Relaxed structures: NiSbTe4

A uniaxial stress strained NiSbTe4 along [100]. Positive strain is tensile. Indices refer to the conventional cell of the ordered crystal (P2/m). The atoms and the rest of the lattice relaxed, so that the only stress is the imposed one.

NiSbTe4 (P2/m), -1.6% uniaxial strain along [100], relaxed in PBE+D3(BJ) (VASP):
{"group": "P2/m", "cell": {"a": 5.174, "b": 4.01, "c": 7.464, "beta": 92.53}, "sites": [["Ni", "1a", 0, 0, 0], ["Sb", "1f", 0, 0.5, 0.5], ["Te", "2m", 0.3034, 0, 0.2927], ["Te", "2n", 0.2623, 0.5, 0.8698]]}

NiSbTe4 (P2/m), -0.8% uniaxial strain along [100], relaxed in PBE+D3(BJ) (VASP):
{"group": "P2/m", "cell": {"a": 5.216, "b": 4.002, "c": 7.431, "beta": 92.46}, "sites": [["Ni", "1a", 0, 0, 0], ["Sb", "1f", 0, 0.5, 0.5], ["Te", "2m", 0.303, 0, 0.2933], ["Te", "2n", 0.262, 0.5, 0.87]]}

NiSbTe4 (P2/m), +0.8% uniaxial strain along [100], relaxed in PBE+D3(BJ) (VASP):
{"group": "P2/m", "cell": {"a": 5.301, "b": 3.987, "c": 7.377, "beta": 92.53}, "sites": [["Ni", "1a", 0, 0, 0], ["Sb", "1f", 0, 0.5, 0.5], ["Te", "2m", 0.303, 0, 0.2951], ["Te", "2n", 0.2605, 0.5, 0.8709]]}

NiSbTe4 (P2/m), +1.6% uniaxial strain along [100], relaxed in PBE+D3(BJ) (VASP):
{"group": "P2/m", "cell": {"a": 5.343, "b": 3.979, "c": 7.348, "beta": 92.57}, "sites": [["Ni", "1a", 0, 0, 0], ["Sb", "1f", 0, 0.5, 0.5], ["Te", "2m", 0.3031, 0, 0.2962], ["Te", "2n", 0.2595, 0.5, 0.8716]]}

NiSbTe4 (P2/m), +1.6% uniaxial strain along [100], other dimensions held, relaxed in PBE+D3(BJ) (VASP):
{"group": "P2/m", "cell": {"a": 5.343, "b": 3.994, "c": 7.406, "beta": 92.54}, "sites": [["Ni", "1a", 0, 0, 0], ["Sb", "1f", 0, 0.5, 0.5], ["Te", "2m", 0.3009, 0, 0.2947], ["Te", "2n", 0.2594, 0.5, 0.8717]]}
